Relaxed structures: MgGeO3

In MgGeO3, one Mg atom in 8 was replaced by Co, Mo or Pb. All runs used one cell of 40 atoms, in which the atoms and the lattice relaxed.

Co substituting for Mg in MgGeO3 (R-3), 1 in 8, spin-polarized, relaxed in r2SCAN:
{"group": "R3", "cell": {"a": 9.889, "c": 13.762}, "sites": [["Co", "3a", 0, 0, 0.8615], ["Ge", "3a", 0, 0, 0.3464], ["Ge", "3a", 0, 0, 0.6537], ["Ge", "9b", 0.0001, 0.4999, 0.3462], ["Ge", "9b", 0.1663, 0.8323, 0.9873], ["Mg", "3a", 0, 0, 0.1416], ["Mg", "9b", 0.1668, 0.3336, 0.1919], ["Mg", "9b", 0.1674, 0.3351, 0.475], ["O", "9b", 0.0087, 0.821, 0.077], ["O", "9b", 0.0088, 0.3208, 0.0773], ["O", "9b", 0.0119, 0.8537, 0.743], ["O", "9b", 0.0214, 0.1755, 0.5891], ["O", "9b", 0.0214, 0.6754, 0.5892], ["O", "9b", 0.1527, 0.4778, 0.5893], ["O", "9b", 0.1577, 0.0125, 0.2561], ["O", "9b", 0.1754, 0.1546, 0.4107]]}

Co substituting for Mg in MgGeO3 (R-3), 1 in 8, spin-polarized, relaxed in PBEsol:
{"group": "R3", "cell": {"a": 9.922, "c": 13.777}, "sites": [["Co", "3a", 0, 0, 0.861], ["Ge", "3a", 0, 0, 0.3466], ["Ge", "3a", 0, 0, 0.6535], ["Ge", "9b", 0.166, 0.8321, 0.9871], ["Ge", "9b", 0.1666, 0.3335, 0.6797], ["Mg", "3a", 0, 0, 0.1411], ["Mg", "9b", 0.1668, 0.3336, 0.1922], ["Mg", "9b", 0.1679, 0.336, 0.4748], ["O", "9b", 0.0091, 0.8207, 0.0777], ["O", "9b", 0.0092, 0.3208, 0.0775], ["O", "9b", 0.0121, 0.8547, 0.7436], ["O", "9b", 0.0216, 0.6761, 0.589], ["O", "9b", 0.0218, 0.1762, 0.5887], ["O", "9b", 0.1544, 0.4794, 0.5889], ["O", "9b", 0.1576, 0.0127, 0.2557], ["O", "9b", 0.1757, 0.1548, 0.4111]]}

Co substituting for Mg in MgGeO3 (R-3), 1 in 8, spin-polarized, relaxed in r2SCAN+rVV10:
{"group": "R3", "cell": {"a": 9.871, "c": 13.714}, "sites": [["Co", "3a", 0, 0, 0.8614], ["Ge", "3a", 0, 0, 0.3466], ["Ge", "3a", 0, 0, 0.6535], ["Ge", "9b", 0.0001, 0.4999, 0.3464], ["Ge", "9b", 0.1663, 0.8323, 0.9871], ["Mg", "3a", 0, 0, 0.1417], ["Mg", "9b", 0.1668, 0.3336, 0.1918], ["Mg", "9b", 0.1674, 0.3351, 0.4752], ["O", "9b", 0.0088, 0.8212, 0.0772], ["O", "9b", 0.0089, 0.321, 0.0775], ["O", "9b", 0.0117, 0.8536, 0.7432], ["O", "9b", 0.0212, 0.1755, 0.589], ["O", "9b", 0.0213, 0.6755, 0.589], ["O", "9b", 0.1528, 0.4778, 0.5891], ["O", "9b", 0.1576, 0.0123, 0.256], ["O", "9b", 0.1754, 0.1548, 0.4109]]}

Mo substituting for Mg in MgGeO3 (R-3), 1 in 8, spin-polarized, relaxed in r2SCAN:
{"group": "R3", "cell": {"a": 9.936, "c": 13.882}, "sites": [["Ge", "3a", 0, 0, 0.3462], ["Ge", "3a", 0, 0, 0.6455], ["Ge", "9b", 0.1669, 0.8314, 0.9892], ["Ge", "9b", 0.167, 0.3347, 0.6803], ["Mg", "3a", 0, 0, 0.1418], ["Mg", "9b", 0.002, 0.5012, 0.8593], ["Mg", "9b", 0.0021, 0.5012, 0.1422], ["Mo", "3a", 0, 0, 0.8503], ["O", "9b", 0.0074, 0.8504, 0.7395], ["O", "9b", 0.0078, 0.3216, 0.0788], ["O", "9b", 0.0096, 0.821, 0.0781], ["O", "9b", 0.0211, 0.176, 0.5872], ["O", "9b", 0.0216, 0.6749, 0.5901], ["O", "9b", 0.1511, 0.4765, 0.5922], ["O", "9b", 0.1572, 0.0123, 0.2573], ["O", "9b", 0.175, 0.1534, 0.4112]]}

Mo substituting for Mg in MgGeO3 (R-3), 1 in 8, spin-polarized, relaxed in PBEsol:
{"group": "R3", "cell": {"a": 9.99, "c": 13.871}, "sites": [["Ge", "3a", 0, 0, 0.3464], ["Ge", "3a", 0, 0, 0.645], ["Ge", "9b", 0.1665, 0.8311, 0.9886], ["Ge", "9b", 0.1673, 0.3347, 0.6809], ["Mg", "3a", 0, 0, 0.1411], ["Mg", "9b", 0.0023, 0.5013, 0.8597], ["Mg", "9b", 0.0031, 0.5016, 0.1417], ["Mo", "3a", 0, 0, 0.8504], ["O", "9b", 0.0071, 0.852, 0.7416], ["O", "9b", 0.0085, 0.3216, 0.0786], ["O", "9b", 0.0101, 0.821, 0.0787], ["O", "9b", 0.0216, 0.1772, 0.5872], ["O", "9b", 0.0217, 0.6763, 0.5901], ["O", "9b", 0.1538, 0.4792, 0.5906], ["O", "9b", 0.1571, 0.0126, 0.2565], ["O", "9b", 0.1754, 0.1532, 0.4116]]}

Mo substituting for Mg in MgGeO3 (R-3), 1 in 8, spin-polarized, relaxed in r2SCAN+rVV10:
{"group": "R3", "cell": {"a": 9.916, "c": 13.835}, "sites": [["Ge", "3a", 0, 0, 0.3464], ["Ge", "3a", 0, 0, 0.6454], ["Ge", "9b", 0.1669, 0.8314, 0.989], ["Ge", "9b", 0.1669, 0.3347, 0.6804], ["Mg", "3a", 0, 0, 0.1419], ["Mg", "9b", 0.0019, 0.5012, 0.1424], ["Mg", "9b", 0.0019, 0.5011, 0.8592], ["Mo", "3a", 0, 0, 0.8504], ["O", "9b", 0.0071, 0.8502, 0.7394], ["O", "9b", 0.0078, 0.3218, 0.0791], ["O", "9b", 0.0096, 0.8211, 0.0783], ["O", "9b", 0.021, 0.176, 0.5871], ["O", "9b", 0.0216, 0.6749, 0.5898], ["O", "9b", 0.151, 0.4764, 0.5921], ["O", "9b", 0.1571, 0.0121, 0.2571], ["O", "9b", 0.1751, 0.1536, 0.4113]]}

Pb substituting for Mg in MgGeO3 (R-3), 1 in 8, relaxed in r2SCAN:
{"group": "R3", "cell": {"a": 10.022, "c": 14.008}, "sites": [["Ge", "3a", 0, 0, 0.3454], ["Ge", "3a", 0, 0, 0.6506], ["Ge", "9b", 0.0034, 0.4994, 0.3455], ["Ge", "9b", 0.1698, 0.3396, 0.9902], ["Mg", "3a", 0, 0, 0.1421], ["Mg", "9b", 0.0057, 0.5031, 0.1405], ["Mg", "9b", 0.1646, 0.3333, 0.1952], ["O", "9b", 0.0067, 0.8457, 0.7356], ["O", "9b", 0.0076, 0.8235, 0.0721], ["O", "9b", 0.009, 0.3209, 0.0809], ["O", "9b", 0.0207, 0.1705, 0.588], ["O", "9b", 0.0241, 0.6718, 0.5873], ["O", "9b", 0.1212, 0.4464, 0.5904], ["O", "9b", 0.1532, 0.0098, 0.2589], ["O", "9b", 0.1752, 0.1523, 0.4108], ["Pb", "3a", 0, 0, 0.8757]]}

Pb substituting for Mg in MgGeO3 (R-3), 1 in 8, relaxed in PBEsol:
{"group": "R3", "cell": {"a": 10.056, "c": 14.022}, "sites": [["Ge", "3a", 0, 0, 0.3457], ["Ge", "3a", 0, 0, 0.6508], ["Ge", "9b", 0.0033, 0.4996, 0.3455], ["Ge", "9b", 0.1696, 0.3393, 0.9901], ["Mg", "3a", 0, 0, 0.1418], ["Mg", "9b", 0.0055, 0.5028, 0.14], ["Mg", "9b", 0.1647, 0.3334, 0.1958], ["O", "9b", 0.0067, 0.8461, 0.7362], ["O", "9b", 0.0079, 0.8236, 0.0725], ["O", "9b", 0.0094, 0.3204, 0.081], ["O", "9b", 0.0212, 0.171, 0.5878], ["O", "9b", 0.0244, 0.6723, 0.5871], ["O", "9b", 0.1212, 0.4462, 0.5894], ["O", "9b", 0.153, 0.01, 0.2586], ["O", "9b", 0.1755, 0.1522, 0.4114], ["Pb", "3a", 0, 0, 0.8758]]}

Pb substituting for Mg in MgGeO3 (R-3), 1 in 8, relaxed in r2SCAN+rVV10:
{"group": "R3", "cell": {"a": 10.004, "c": 13.944}, "sites": [["Ge", "3a", 0, 0, 0.3457], ["Ge", "3a", 0, 0, 0.6509], ["Ge", "9b", 0.0035, 0.4993, 0.3457], ["Ge", "9b", 0.1698, 0.8302, 0.9898], ["Mg", "3a", 0, 0, 0.1423], ["Mg", "9b", 0.0056, 0.503, 0.1406], ["Mg", "9b", 0.1647, 0.3334, 0.195], ["O", "9b", 0.0067, 0.8458, 0.7361], ["O", "9b", 0.0076, 0.8238, 0.0721], ["O", "9b", 0.0092, 0.321, 0.081], ["O", "9b", 0.0206, 0.1704, 0.588], ["O", "9b", 0.024, 0.6719, 0.587], ["O", "9b", 0.1205, 0.4457, 0.5898], ["O", "9b", 0.153, 0.0095, 0.2586], ["O", "9b", 0.1753, 0.1525, 0.4111], ["Pb", "3a", 0, 0, 0.8767]]}
